Relaxed structures: Zr4SSe6Te

Biaxial strain was applied to Zr4SSe6Te in the (0001) plane. Positive strain is tensile. Indices refer to the conventional cell of the ordered crystal (P3m1). The atoms and the rest of the lattice relaxed, so that the only stress is the imposed one.

Zr4SSe6Te (P3m1), -1% biaxial strain in the (0001) plane, relaxed in PBE+D3(BJ) (VASP):
{"group": "P3m1", "cell": {"a": 3.695, "c": 24.457}, "sites": [["S", "1b", "1/3", "2/3", 0.3148], ["Se", "1b", "1/3", "2/3", 0.0747], ["Se", "1b", "1/3", "2/3", 0.5627], ["Se", "1b", "1/3", "2/3", 0.8108], ["Se", "1c", "2/3", "1/3", 0.1901], ["Se", "1c", "2/3", "1/3", 0.4303], ["Se", "1c", "2/3", "1/3", 0.6782], ["Te", "1c", "2/3", "1/3", 0.93], ["Zr", "1a", 0, 0, 0.0102], ["Zr", "1a", 0, 0, 0.2575], ["Zr", "1a", 0, 0, 0.4965], ["Zr", "1a", 0, 0, 0.7443]]}

Zr4SSe6Te (P3m1), -0.5% biaxial strain in the (0001) plane, relaxed in PBE+D3(BJ) (VASP):
{"group": "P3m1", "cell": {"a": 3.713, "c": 24.409}, "sites": [["S", "1b", "1/3", "2/3", 0.3146], ["Se", "1b", "1/3", "2/3", 0.0744], ["Se", "1b", "1/3", "2/3", 0.5624], ["Se", "1b", "1/3", "2/3", 0.8106], ["Se", "1c", "2/3", "1/3", 0.1903], ["Se", "1c", "2/3", "1/3", 0.4305], ["Se", "1c", "2/3", "1/3", 0.6784], ["Te", "1c", "2/3", "1/3", 0.9302], ["Zr", "1a", 0, 0, 0.0102], ["Zr", "1a", 0, 0, 0.2576], ["Zr", "1a", 0, 0, 0.4964], ["Zr", "1a", 0, 0, 0.7443]]}

Zr4SSe6Te (P3m1), +0.5% biaxial strain in the (0001) plane, relaxed in PBE+D3(BJ) (VASP):
{"group": "P3m1", "cell": {"a": 3.751, "c": 24.305}, "sites": [["S", "1b", "1/3", "2/3", 0.314], ["Se", "1b", "1/3", "2/3", 0.0739], ["Se", "1b", "1/3", "2/3", 0.562], ["Se", "1b", "1/3", "2/3", 0.8103], ["Se", "1c", "2/3", "1/3", 0.1907], ["Se", "1c", "2/3", "1/3", 0.4309], ["Se", "1c", "2/3", "1/3", 0.6789], ["Te", "1c", "2/3", "1/3", 0.9306], ["Zr", "1a", 0, 0, 0.0102], ["Zr", "1a", 0, 0, 0.2576], ["Zr", "1a", 0, 0, 0.4964], ["Zr", "1a", 0, 0, 0.7444]]}

Zr4SSe6Te (P3m1), +1% biaxial strain in the (0001) plane, relaxed in PBE+D3(BJ) (VASP):
{"group": "P3m1", "cell": {"a": 3.769, "c": 24.249}, "sites": [["S", "1b", "1/3", "2/3", 0.3137], ["Se", "1b", "1/3", "2/3", 0.0735], ["Se", "1b", "1/3", "2/3", 0.5618], ["Se", "1b", "1/3", "2/3", 0.8102], ["Se", "1c", "2/3", "1/3", 0.1909], ["Se", "1c", "2/3", "1/3", 0.4311], ["Se", "1c", "2/3", "1/3", 0.6792], ["Te", "1c", "2/3", "1/3", 0.9309], ["Zr", "1a", 0, 0, 0.0102], ["Zr", "1a", 0, 0, 0.2576], ["Zr", "1a", 0, 0, 0.4964], ["Zr", "1a", 0, 0, 0.7445]]}

Zr4SSe6Te (P3m1), +1% biaxial strain in the (0001) plane, other dimensions held, relaxed in PBE+D3(BJ) (VASP):
{"group": "P3m1", "cell": {"a": 3.769, "c": 24.359}, "sites": [["S", "1b", "1/3", "2/3", 0.3135], ["Se", "1b", "1/3", "2/3", 0.0733], ["Se", "1b", "1/3", "2/3", 0.5616], ["Se", "1b", "1/3", "2/3", 0.8099], ["Se", "1c", "2/3", "1/3", 0.1911], ["Se", "1c", "2/3", "1/3", 0.4314], ["Se", "1c", "2/3", "1/3", 0.6795], ["Te", "1c", "2/3", "1/3", 0.9311], ["Zr", "1a", 0, 0, 0.0102], ["Zr", "1a", 0, 0, 0.2575], ["Zr", "1a", 0, 0, 0.4965], ["Zr", "1a", 0, 0, 0.7445]]}
